Relaxed structures: In4TeSe2S

In In4TeSe2S, one Se atom in 8 (site 2 of 2) was replaced by Cl, As or Sb. All runs used one cell of 32 atoms, in which the atoms and the lattice relaxed.

In4TeSe2S (P3m1), relaxed in PBE+D3(BJ) (VASP):
{"group": "P3m1", "cell": {"a": 4.068, "c": 16.918}, "sites": [["In", "1a", 0, 0, 0.6666], ["In", "1a", 0, 0, 0.8321], ["In", "1b", "1/3", "2/3", 0.1619], ["In", "1b", "1/3", "2/3", 0.3263], ["S", "1b", "1/3", "2/3", 0.6028], ["Se", "1a", 0, 0, 0.0867], ["Se", "1b", "1/3", "2/3", 0.9068], ["Te", "1a", 0, 0, 0.4168]]}

Cl substituting for Se (site 2 of 2) in In4TeSe2S (P3m1), 1 in 8, spin-polarized, relaxed in PBE+D3(BJ) (VASP):
{"group": "P3m1", "cell": {"a": 8.16, "c": 16.815}, "sites": [["Cl", "1a", 0, 0, 0.9016], ["In", "1a", 0, 0, 0.1688], ["In", "1a", 0, 0, 0.3355], ["In", "1c", "2/3", "1/3", 0.6745], ["In", "1c", "2/3", "1/3", 0.8402], ["In", "3d", 0.0001, 0.5001, 0.168], ["In", "3d", 0.0003, 0.5002, 0.3349], ["In", "3d", 0.167, 0.334, 0.6705], ["In", "3d", 0.1782, 0.3563, 0.8371], ["S", "1c", "2/3", "1/3", 0.3988], ["S", "3d", 0.1665, 0.3331, 0.3991], ["Se", "1c", "2/3", "1/3", 0.0927], ["Se", "3d", 0.1661, 0.3322, 0.0928], ["Se", "3d", 0.5016, 0.0033, 0.9188], ["Te", "1a", 0, 0, 0.5807], ["Te", "3d", 0.5021, 0.0041, 0.5811]]}

As substituting for Se (site 2 of 2) in In4TeSe2S (P3m1), 1 in 8, spin-polarized, relaxed in PBE+D3(BJ) (VASP):
{"group": "P3m1", "cell": {"a": 8.178, "c": 16.659}, "sites": [["As", "1a", 0, 0, 0.9223], ["In", "1a", 0, 0, 0.1665], ["In", "1a", 0, 0, 0.3345], ["In", "1c", "2/3", "1/3", 0.6722], ["In", "1c", "2/3", "1/3", 0.8393], ["In", "3d", 0.0002, 0.5001, 0.334], ["In", "3d", 0.0003, 0.5002, 0.1656], ["In", "3d", 0.1586, 0.3173, 0.8424], ["In", "3d", 0.1674, 0.3347, 0.6747], ["S", "1c", "2/3", "1/3", 0.3974], ["S", "3d", 0.1668, 0.3336, 0.3978], ["Se", "1c", "2/3", "1/3", 0.0912], ["Se", "3d", 0.0015, 0.5008, 0.9107], ["Se", "3d", 0.1662, 0.3323, 0.0912], ["Te", "1a", 0, 0, 0.5831], ["Te", "3d", 0.0013, 0.5006, 0.5816]]}

Sb substituting for Se (site 2 of 2) in In4TeSe2S (P3m1), 1 in 8, spin-polarized, relaxed in PBE+D3(BJ) (VASP):
{"group": "P3m1", "cell": {"a": 8.234, "c": 16.69}, "sites": [["In", "1a", 0, 0, 0.1695], ["In", "1a", 0, 0, 0.3371], ["In", "1c", "2/3", "1/3", 0.6708], ["In", "1c", "2/3", "1/3", 0.8379], ["In", "3d", 0, 0.5, 0.1668], ["In", "3d", 0.0002, 0.5001, 0.3352], ["In", "3d", 0.1636, 0.3271, 0.8391], ["In", "3d", 0.1681, 0.3362, 0.6718], ["S", "1c", "2/3", "1/3", 0.3972], ["S", "3d", 0.1671, 0.3342, 0.398], ["Sb", "1a", 0, 0, 0.9286], ["Se", "1c", "2/3", "1/3", 0.093], ["Se", "3d", 0.0012, 0.5006, 0.909], ["Se", "3d", 0.1657, 0.3313, 0.0939], ["Te", "1a", 0, 0, 0.5833], ["Te", "3d", 0.5001, 0.0002, 0.5804]]}
